Relaxed structures: W3S4Se2

Sheets with different numbers of layers were taken from layered W3S4Se2, stacked as in the bulk. Each sheet stands free in vacuum, and its atoms and in-plane lattice relaxed.

W3S4Se2 (Cm), relaxed in r2SCAN+D3(BJ) (VASP):
{"group": "Cm", "cell": {"a": 15.671, "b": 3.214, "c": 7.32, "beta": 113.31}, "sites": [["S", "2a", 0.1653, 0, 0.0841], ["S", "2a", 0.2247, 0.5, 0.6884], ["S", "2a", 0.3339, 0.5, 0.4159], ["S", "2a", 0.4991, 0, 0.7537], ["Se", "2a", 0.0537, 0, 0.3738], ["Se", "2a", 0.3833, 0, 0.0344], ["W", "2a", 0.0003, 0, 0.9994], ["W", "2a", 0.169, 0.5, 0.3324], ["W", "2a", 0.3335, 0, 0.6614]]}

A sheet of W3S4Se2 (Cm), 1 layer, relaxed in r2SCAN+D3(BJ) (VASP):
9
Lattice="8.4982 0.0002 0 -0.6081 3.1567 0 0 0 16.3107" pbc="T T F"
S 3.641 0.701 6.504
S 6.075 2.807 6.549
S 0.601 1.753 6.557
W 0 0 8.097
W 5.444 1.049 8.07
W 2.446 2.108 8.064
S 3.64 0.701 9.608
Se 0.636 1.76 9.796
Se 6.041 2.801 9.789

A sheet of W3S4Se2 (Cm), 2 layers, relaxed in r2SCAN+D3(BJ) (VASP):
18
Lattice="8.4961 0.0002 0 -0.608 3.156 0 0 0 22.4717" pbc="T T F"
S 3.638 0.701 6.409
S 0.602 1.752 6.458
S 6.07 2.806 6.451
W 5.44 1.048 7.973
W 2.445 2.108 7.969
W 7.886 3.156 7.997
S 3.638 0.701 9.516
Se 0.633 1.758 9.694
Se 6.039 2.8 9.689
S 0.003 0.001 12.766
S 5.459 1.052 12.817
S 2.442 2.107 12.804
W 1.809 0.348 14.325
W 7.304 1.407 14.323
W 4.253 2.456 14.357
S 0.006 0.001 15.865
Se 2.403 2.099 16.046
Se 5.497 1.059 16.056
